Relaxed structures: HfMoZr4N6

A uniaxial stress strained HfMoZr4N6 along [001]. Positive strain is tensile. Indices refer to the conventional cell of the ordered crystal (Pm). The atoms and the rest of the lattice relaxed, so that the only stress is the imposed one.

HfMoZr4N6 (Pm), relaxed in r2SCAN+rVV10:
{"group": "Pm", "cell": {"a": 5.54, "b": 3.21, "c": 7.816, "beta": 90.05}, "sites": [["Hf", "1a", 0.0793, 0, 0.3446], ["Mo", "1b", 0.9122, 0.5, 0.6691], ["N", "1a", 0.0892, 0, 0.8304], ["N", "1a", 0.4122, 0, 0.1687], ["N", "1a", 0.7503, 0, 0.4993], ["N", "1b", 0.2501, 0.5, 0.498], ["N", "1b", 0.5756, 0.5, 0.8329], ["N", "1b", 0.9219, 0.5, 0.1706], ["Zr", "1a", 0.4219, 0, 0.6658], ["Zr", "1a", 0.7535, 0, 0.9885], ["Zr", "1b", 0.2465, 0.5, 0.0012], ["Zr", "1b", 0.5874, 0.5, 0.3311]]}

HfMoZr4N6 (Pm), -1.2% uniaxial strain along [001], relaxed in r2SCAN:
{"group": "Pm", "cell": {"a": 5.579, "b": 3.225, "c": 7.738, "beta": 90.0}, "sites": [["Hf", "1a", 0.0787, 0, 0.3454], ["Mo", "1b", 0.9125, 0.5, 0.6696], ["N", "1a", 0.0899, 0, 0.8304], ["N", "1a", 0.4119, 0, 0.1685], ["N", "1a", 0.7499, 0, 0.4996], ["N", "1b", 0.2501, 0.5, 0.4981], ["N", "1b", 0.5752, 0.5, 0.8328], ["N", "1b", 0.9222, 0.5, 0.1705], ["Zr", "1a", 0.4218, 0, 0.6655], ["Zr", "1a", 0.754, 0, 0.9877], ["Zr", "1b", 0.2459, 0.5, 0.0011], ["Zr", "1b", 0.5878, 0.5, 0.3309]]}

HfMoZr4N6 (Pm), -1.2% uniaxial strain along [001], relaxed in PBEsol:
{"group": "Pm", "cell": {"a": 5.527, "b": 3.204, "c": 7.683, "beta": 90.12}, "sites": [["Hf", "1a", 0.0798, 0, 0.3429], ["Mo", "1b", 0.9129, 0.5, 0.669], ["N", "1a", 0.0857, 0, 0.8281], ["N", "1a", 0.4129, 0, 0.1682], ["N", "1a", 0.753, 0, 0.5021], ["N", "1b", 0.2475, 0.5, 0.4996], ["N", "1b", 0.5793, 0.5, 0.8318], ["N", "1b", 0.9211, 0.5, 0.1699], ["Zr", "1a", 0.4207, 0, 0.6656], ["Zr", "1a", 0.7532, 0, 0.9904], ["Zr", "1b", 0.2469, 0.5, 0.9993], ["Zr", "1b", 0.5869, 0.5, 0.3331]]}

HfMoZr4N6 (Pm), -1.2% uniaxial strain along [001], relaxed in r2SCAN+rVV10:
{"group": "Pm", "cell": {"a": 5.565, "b": 3.219, "c": 7.723, "beta": 90.02}, "sites": [["Hf", "1a", 0.0788, 0, 0.3451], ["Mo", "1b", 0.9126, 0.5, 0.6695], ["N", "1a", 0.0896, 0, 0.8302], ["N", "1a", 0.412, 0, 0.1685], ["N", "1a", 0.7502, 0, 0.4998], ["N", "1b", 0.2499, 0.5, 0.4981], ["N", "1b", 0.5755, 0.5, 0.8327], ["N", "1b", 0.9221, 0.5, 0.1705], ["Zr", "1a", 0.4216, 0, 0.6655], ["Zr", "1a", 0.7539, 0, 0.9881], ["Zr", "1b", 0.246, 0.5, 0.0009], ["Zr", "1b", 0.5877, 0.5, 0.3312]]}

HfMoZr4N6 (Pm), -1.2% uniaxial strain along [001], relaxed in HSE06:
{"group": "Pm", "cell": {"a": 5.554, "b": 3.208, "c": 7.702, "beta": 90.06}, "sites": [["Hf", "1b", 0.0785, 0.5, 0.6533], ["Mo", "1a", 0.9132, 0, 0.331], ["N", "1a", 0.2531, 0, 0.5017], ["N", "1a", 0.5737, 0, 0.167], ["N", "1a", 0.9211, 0, 0.8303], ["N", "1b", 0.0915, 0.5, 0.1684], ["N", "1b", 0.4131, 0.5, 0.832], ["N", "1b", 0.7466, 0.5, 0.5008], ["Zr", "1a", 0.2457, 0, 0.9981], ["Zr", "1a", 0.5881, 0, 0.6697], ["Zr", "1b", 0.4213, 0.5, 0.3338], ["Zr", "1b", 0.7541, 0.5, 0.014]]}

HfMoZr4N6 (Pm), +1.2% uniaxial strain along [001], relaxed in r2SCAN:
{"group": "Pm", "cell": {"a": 5.532, "b": 3.205, "c": 7.926, "beta": 90.03}, "sites": [["Hf", "1a", 0.0795, 0, 0.3445], ["Mo", "1b", 0.9113, 0.5, 0.6689], ["N", "1a", 0.0891, 0, 0.8309], ["N", "1a", 0.4124, 0, 0.1688], ["N", "1a", 0.7502, 0, 0.4983], ["N", "1b", 0.2503, 0.5, 0.4977], ["N", "1b", 0.5754, 0.5, 0.8333], ["N", "1b", 0.9219, 0.5, 0.1708], ["Zr", "1a", 0.4226, 0, 0.666], ["Zr", "1a", 0.7533, 0, 0.9885], ["Zr", "1b", 0.2469, 0.5, 0.0018], ["Zr", "1b", 0.5871, 0.5, 0.3304]]}

HfMoZr4N6 (Pm), +1.2% uniaxial strain along [001], relaxed in PBEsol:
{"group": "Pm", "cell": {"a": 5.482, "b": 3.183, "c": 7.87, "beta": 90.14}, "sites": [["Hf", "1a", 0.0803, 0, 0.3424], ["Mo", "1b", 0.9124, 0.5, 0.6684], ["N", "1a", 0.0854, 0, 0.8284], ["N", "1a", 0.4132, 0, 0.1685], ["N", "1a", 0.7529, 0, 0.5014], ["N", "1b", 0.2479, 0.5, 0.4993], ["N", "1b", 0.5793, 0.5, 0.832], ["N", "1b", 0.9209, 0.5, 0.1701], ["Zr", "1a", 0.4209, 0, 0.666], ["Zr", "1a", 0.7528, 0, 0.9909], ["Zr", "1b", 0.2477, 0.5, 0.0003], ["Zr", "1b", 0.5865, 0.5, 0.3323]]}

HfMoZr4N6 (Pm), +1.2% uniaxial strain along [001], relaxed in r2SCAN+rVV10:
{"group": "Pm", "cell": {"a": 5.518, "b": 3.199, "c": 7.91, "beta": 90.07}, "sites": [["Hf", "1a", 0.0797, 0, 0.3442], ["Mo", "1b", 0.911, 0.5, 0.6688], ["N", "1a", 0.0888, 0, 0.8305], ["N", "1a", 0.4124, 0, 0.1688], ["N", "1a", 0.7505, 0, 0.4985], ["N", "1b", 0.2501, 0.5, 0.4978], ["N", "1b", 0.5755, 0.5, 0.8334], ["N", "1b", 0.9219, 0.5, 0.1707], ["Zr", "1a", 0.4228, 0, 0.666], ["Zr", "1a", 0.7533, 0, 0.9889], ["Zr", "1b", 0.2469, 0.5, 0.0015], ["Zr", "1b", 0.5872, 0.5, 0.3308]]}

HfMoZr4N6 (Pm), +1.2% uniaxial strain along [001], relaxed in HSE06:
{"group": "Pm", "cell": {"a": 5.509, "b": 3.19, "c": 7.889, "beta": 90.02}, "sites": [["Hf", "1b", 0.0793, 0.5, 0.6543], ["Mo", "1a", 0.9124, 0, 0.3314], ["N", "1a", 0.2533, 0, 0.5022], ["N", "1a", 0.5738, 0, 0.1665], ["N", "1a", 0.921, 0, 0.83], ["N", "1b", 0.0907, 0.5, 0.1677], ["N", "1b", 0.4133, 0.5, 0.8317], ["N", "1b", 0.747, 0.5, 0.5019], ["Zr", "1a", 0.2467, 0, 0.9977], ["Zr", "1a", 0.5873, 0, 0.67], ["Zr", "1b", 0.4219, 0.5, 0.3335], ["Zr", "1b", 0.7534, 0.5, 0.0131]]}

HfMoZr4N6 (Pm), +2.4% uniaxial strain along [001], relaxed in r2SCAN:
{"group": "Pm", "cell": {"a": 5.512, "b": 3.194, "c": 8.02, "beta": 90.04}, "sites": [["Hf", "1a", 0.0799, 0, 0.344], ["Mo", "1b", 0.9101, 0.5, 0.6686], ["N", "1a", 0.0885, 0, 0.831], ["N", "1a", 0.4125, 0, 0.169], ["N", "1a", 0.7506, 0, 0.4976], ["N", "1b", 0.2501, 0.5, 0.4975], ["N", "1b", 0.5756, 0.5, 0.8338], ["N", "1b", 0.9219, 0.5, 0.1709], ["Zr", "1a", 0.4235, 0, 0.6662], ["Zr", "1a", 0.7531, 0, 0.9891], ["Zr", "1b", 0.2476, 0.5, 0.0022], ["Zr", "1b", 0.5867, 0.5, 0.3301]]}

HfMoZr4N6 (Pm), +2.4% uniaxial strain along [001], relaxed in PBEsol:
{"group": "Pm", "cell": {"a": 5.461, "b": 3.172, "c": 7.963, "beta": 90.14}, "sites": [["Hf", "1a", 0.0805, 0, 0.3421], ["Mo", "1b", 0.9118, 0.5, 0.6682], ["N", "1a", 0.085, 0, 0.8284], ["N", "1a", 0.4132, 0, 0.1687], ["N", "1a", 0.753, 0, 0.5011], ["N", "1b", 0.2479, 0.5, 0.4991], ["N", "1b", 0.5794, 0.5, 0.8324], ["N", "1b", 0.9209, 0.5, 0.1701], ["Zr", "1a", 0.4214, 0, 0.6661], ["Zr", "1a", 0.7525, 0, 0.9913], ["Zr", "1b", 0.2481, 0.5, 0.0008], ["Zr", "1b", 0.5862, 0.5, 0.3318]]}

HfMoZr4N6 (Pm), +2.4% uniaxial strain along [001], relaxed in r2SCAN+rVV10:
{"group": "Pm", "cell": {"a": 5.497, "b": 3.189, "c": 8.004, "beta": 90.09}, "sites": [["Hf", "1a", 0.0801, 0, 0.3437], ["Mo", "1b", 0.9095, 0.5, 0.6684], ["N", "1a", 0.0881, 0, 0.8305], ["N", "1a", 0.4125, 0, 0.169], ["N", "1a", 0.751, 0, 0.4978], ["N", "1b", 0.2499, 0.5, 0.4977], ["N", "1b", 0.5757, 0.5, 0.834], ["N", "1b", 0.9219, 0.5, 0.1709], ["Zr", "1a", 0.424, 0, 0.6661], ["Zr", "1a", 0.753, 0, 0.9896], ["Zr", "1b", 0.2475, 0.5, 0.0018], ["Zr", "1b", 0.5869, 0.5, 0.3305]]}

HfMoZr4N6 (Pm), +2.4% uniaxial strain along [001], relaxed in HSE06:
{"group": "Pm", "cell": {"a": 5.489, "b": 3.18, "c": 7.983, "beta": 90.02}, "sites": [["Hf", "1b", 0.0795, 0.5, 0.6547], ["Mo", "1a", 0.9118, 0, 0.3316], ["N", "1a", 0.2532, 0, 0.5025], ["N", "1a", 0.5741, 0, 0.1662], ["N", "1a", 0.9209, 0, 0.8299], ["N", "1b", 0.0902, 0.5, 0.1675], ["N", "1b", 0.4134, 0.5, 0.8316], ["N", "1b", 0.7474, 0.5, 0.5024], ["Zr", "1a", 0.2472, 0, 0.9973], ["Zr", "1a", 0.5868, 0, 0.6703], ["Zr", "1b", 0.4224, 0.5, 0.3333], ["Zr", "1b", 0.7532, 0.5, 0.0127]]}

HfMoZr4N6 (Pm), +2.4% uniaxial strain along [001], other dimensions held, relaxed in r2SCAN:
{"group": "Pm", "cell": {"a": 5.554, "b": 3.215, "c": 8.02, "beta": 90.02}, "sites": [["Hf", "1a", 0.0793, 0, 0.345], ["Mo", "1b", 0.9108, 0.5, 0.6687], ["N", "1a", 0.0893, 0, 0.8315], ["N", "1a", 0.4123, 0, 0.1689], ["N", "1a", 0.75, 0, 0.4977], ["N", "1b", 0.2503, 0.5, 0.4972], ["N", "1b", 0.5752, 0.5, 0.8336], ["N", "1b", 0.922, 0.5, 0.171], ["Zr", "1a", 0.423, 0, 0.6662], ["Zr", "1a", 0.7535, 0, 0.9879], ["Zr", "1b", 0.2473, 0.5, 0.0027], ["Zr", "1b", 0.5868, 0.5, 0.3296]]}

HfMoZr4N6 (Pm), +2.4% uniaxial strain along [001], other dimensions held, relaxed in PBEsol:
{"group": "Pm", "cell": {"a": 5.503, "b": 3.194, "c": 7.963, "beta": 90.13}, "sites": [["Hf", "1a", 0.0803, 0, 0.3427], ["Mo", "1b", 0.9114, 0.5, 0.6684], ["N", "1a", 0.0854, 0, 0.8285], ["N", "1a", 0.4131, 0, 0.1687], ["N", "1a", 0.7527, 0, 0.5009], ["N", "1b", 0.2481, 0.5, 0.4991], ["N", "1b", 0.579, 0.5, 0.8324], ["N", "1b", 0.9211, 0.5, 0.1702], ["Zr", "1a", 0.4218, 0, 0.6661], ["Zr", "1a", 0.7527, 0, 0.9905], ["Zr", "1b", 0.2478, 0.5, 0.0009], ["Zr", "1b", 0.5865, 0.5, 0.3317]]}

HfMoZr4N6 (Pm), +2.4% uniaxial strain along [001], other dimensions held, relaxed in r2SCAN+rVV10:
{"group": "Pm", "cell": {"a": 5.541, "b": 3.209, "c": 8.004, "beta": 90.04}, "sites": [["Hf", "1a", 0.0796, 0, 0.3446], ["Mo", "1b", 0.9099, 0.5, 0.6687], ["N", "1a", 0.0889, 0, 0.8309], ["N", "1a", 0.4123, 0, 0.169], ["N", "1a", 0.7503, 0, 0.4977], ["N", "1b", 0.2501, 0.5, 0.4975], ["N", "1b", 0.5752, 0.5, 0.8338], ["N", "1b", 0.9221, 0.5, 0.1709], ["Zr", "1a", 0.4239, 0, 0.6661], ["Zr", "1a", 0.7533, 0, 0.9885], ["Zr", "1b", 0.2473, 0.5, 0.0022], ["Zr", "1b", 0.587, 0.5, 0.33]]}

HfMoZr4N6 (Pm), +2.4% uniaxial strain along [001], other dimensions held, relaxed in HSE06:
{"group": "Pm", "cell": {"a": 5.531, "b": 3.199, "c": 7.983, "beta": 90.04}, "sites": [["Hf", "1b", 0.0791, 0.5, 0.6538], ["Mo", "1a", 0.9119, 0, 0.3314], ["N", "1a", 0.2534, 0, 0.5026], ["N", "1a", 0.5736, 0, 0.1663], ["N", "1a", 0.9212, 0, 0.8298], ["N", "1b", 0.091, 0.5, 0.167], ["N", "1b", 0.4132, 0.5, 0.8316], ["N", "1b", 0.7467, 0.5, 0.5026], ["Zr", "1a", 0.2471, 0, 0.9969], ["Zr", "1a", 0.587, 0, 0.6707], ["Zr", "1b", 0.4224, 0.5, 0.3333], ["Zr", "1b", 0.7535, 0.5, 0.0138]]}
